Crystal record: AgSb2Au (Cmmm)

AgSb2Au was built from AgIn2Sn (Cmmm; itself made from In by substitution) by replacing Sn by Au, then replacing In by Sb.

How was it computed?
LDA: plane-wave DFT (VASP), gave the structure

Computing times, on virtual CPUs of a shared server
Method | k-points | One run
LDA (VASP) | 15×15×4 | 2.8 min on 1 CPU
r2SCAN (VASP) | 15×15×4 | 7.3 min on 2 CPUs
One run is the wall time to compute the 4-atom cell from scratch, at fixed geometry with those k-points, plus any analysis of its bands, orbitals and charges, which differs between methods.

A machine-learned potential finds that this structure, once disturbed, distorts and gains at least 159 meV per atom. The density of states is a broadened average over interpolated bands, and can be 20% or more from the value at the Fermi level itself. The Fermi velocity is from interpolated bands, which at times puts it 10 to 20% too low.

Where are the atoms?
The crystal is orthorhombic (Cmmm). Its primitive cell in extended XYZ format, in Å:
4
Lattice="1.5608 -2.7722 0 1.5608 2.7722 0 0 0 9.8974" pbc="T T T"
Ag 0 0 4.949
Sb 1.561 0 7.441
Sb 1.561 0 2.456
Au 0 0 0

What is known of its stability?
At 0 K, LDA finds a vibration that is very soft or unstable. In LDA it is unstable against its elements.

What does the calculation predict?
Property | LDA
Formation energy (eV/atom) | 0.226
Volume per atom (Å³) | 21.41
Density of states at E_F (states/eV per atom) | 0.39
Highest phonon at Γ (cm⁻¹) | 128
Mean Fermi velocity (10⁵ m/s) | 12.3

It has no band gap in LDA. Local-orbital PBE in the program CP2K disagrees on the volume per atom, giving 23.75 Å³. Local-orbital vdW-DF in the program SIESTA has no result, as its cell changes shape by over a third as it relaxes. The machine-learned potential PET-OMat-S has no result, as its cell changes shape by over a third as it relaxes.